Relaxed structures: Zn4S2SeTe

The S and Te atoms of Zn4S2SeTe were arranged in different patterns on the sites that they share. All patterns used one cell of 16 atoms with 6 of these sites, and the atoms and the lattice relaxed.

Zn4S2SeTe (Fmm2), relaxed in HSE06 (VASP):
{"group": "Fmm2", "cell": {"a": 8.031, "b": 8.033, "c": 11.329}, "sites": [["S", "8b", 0.25, 0.25, 0.25], ["Se", "4a", 0, 0, 0.5], ["Te", "4a", 0, 0, 0], ["Zn", "8c", 0, 0.2389, 0.3642], ["Zn", "8d", 0.2388, 0, 0.6358]]}

Zn4S2SeTe (Fmm2), relaxed in PBEsol (VASP) (doubtful: it relaxed to a cell whose proportions differ from the given one's by over 8%):
{"group": "Fmm2", "cell": {"a": 7.935, "b": 7.937, "c": 11.196}, "sites": [["S", "8b", 0.25, 0.25, 0.25], ["Se", "4a", 0, 0, 0.5], ["Te", "4a", 0, 0, 0], ["Zn", "8c", 0, 0.2388, 0.3638], ["Zn", "8d", 0.2387, 0, 0.6363]]}

Zn4S2SeTe (started in Fmm2), relaxed in r2SCAN (VASP):
{"group": "I-42m", "cell": {"a": 5.648, "c": 11.247}, "sites": [["S", "4d", 0, 0.5, 0.25], ["Se", "2a", 0, 0, 0], ["Te", "2b", 0, 0, 0.5], ["Zn", "8i", 0.2387, 0.2387, 0.136]]}

Zn4S2SeTe (C2), relaxed in HSE06 (VASP):
{"group": "C2", "cell": {"a": 8.028, "b": 11.308, "c": 5.678, "beta": 134.99}, "sites": [["S", "2a", 0, 0.9999, 0], ["S", "2b", 0, 0.2499, 0.5], ["Se", "2a", 0, 0.5, 0], ["Te", "2b", 0, 0.75, 0.5], ["Zn", "4c", 0.2226, 0.1205, 0.9618], ["Zn", "4c", 0.2388, 0.3795, 0.5163]]}

Zn4S2SeTe (started in C2), relaxed in PBEsol (VASP) (doubtful: it relaxed to a cell whose proportions differ from the given one's by over 8%):
{"group": "I-4", "cell": {"a": 5.611, "c": 11.174}, "sites": [["S", "2b", 0, 0, 0.5], ["S", "2d", 0, 0.5, 0.75], ["Se", "2a", 0, 0, 0], ["Te", "2c", 0, 0.5, 0.25], ["Zn", "8g", 0.2214, 0.7389, 0.6204]]}

Zn4S2SeTe (C2), relaxed in r2SCAN (VASP):
{"group": "C2", "cell": {"a": 7.971, "b": 11.256, "c": 5.638, "beta": 134.98}, "sites": [["S", "2a", 0, 0.0001, 0], ["S", "2b", 0, 0.7501, 0.5], ["Se", "2a", 0, 0.5, 0], ["Te", "2b", 0, 0.25, 0.5], ["Zn", "4c", 0.2218, 0.8795, 0.9611], ["Zn", "4c", 0.2387, 0.6205, 0.5168]]}

Zn4S2SeTe (Ama2), relaxed in PBEsol (VASP) (doubtful: it relaxed to a cell whose proportions differ from the given one's by over 8%):
{"group": "Ama2", "cell": {"a": 7.94, "b": 7.944, "c": 11.21}, "sites": [["S", "4a", 0, 0, 0.0001], ["S", "4b", 0.25, 0.2469, 0.7497], ["Se", "4b", 0.25, 0.252, 0.2498], ["Te", "4a", 0, 0, 0.5011], ["Zn", "4b", 0.25, 0.0076, 0.8801], ["Zn", "4b", 0.25, 0.4905, 0.8602], ["Zn", "8c", 0.0087, 0.2672, 0.6295]]}

Zn4S2SeTe (Ama2), relaxed in r2SCAN (VASP):
{"group": "Ama2", "cell": {"a": 7.989, "b": 7.986, "c": 11.28}, "sites": [["S", "4a", 0, 0, 0], ["S", "4b", 0.25, 0.2476, 0.7497], ["Se", "4b", 0.25, 0.2513, 0.2496], ["Te", "4a", 0, 0, 0.5011], ["Zn", "4b", 0.25, 0.0072, 0.8797], ["Zn", "4b", 0.25, 0.4907, 0.8608], ["Zn", "8c", 0.0088, 0.267, 0.6295]]}

Zn4S2SeTe (Aem2), relaxed in PBEsol (VASP) (doubtful: it relaxed to a cell whose proportions differ from the given one's by over 8%):
{"group": "Aem2", "cell": {"a": 7.948, "b": 7.935, "c": 11.154}, "sites": [["S", "4b", 0.5, 0, 0.0002], ["S", "4c", 0.2663, 0.25, 0.7497], ["Se", "4c", 0.2608, 0.25, 0.2495], ["Te", "4a", 0, 0, 0.4993], ["Zn", "4c", 0.0119, 0.25, 0.6457], ["Zn", "4c", 0.4943, 0.25, 0.6149], ["Zn", "8d", 0.2719, 0.0085, 0.8704]]}

Zn4S2SeTe (Aem2), relaxed in r2SCAN (VASP):
{"group": "Aem2", "cell": {"a": 7.995, "b": 7.983, "c": 11.218}, "sites": [["S", "4b", 0.5, 0, 0.0003], ["S", "4c", 0.2664, 0.25, 0.7497], ["Se", "4c", 0.2605, 0.25, 0.2495], ["Te", "4a", 0, 0, 0.4992], ["Zn", "4c", 0.0121, 0.25, 0.6452], ["Zn", "4c", 0.4951, 0.25, 0.6153], ["Zn", "8d", 0.2722, 0.0082, 0.8704]]}
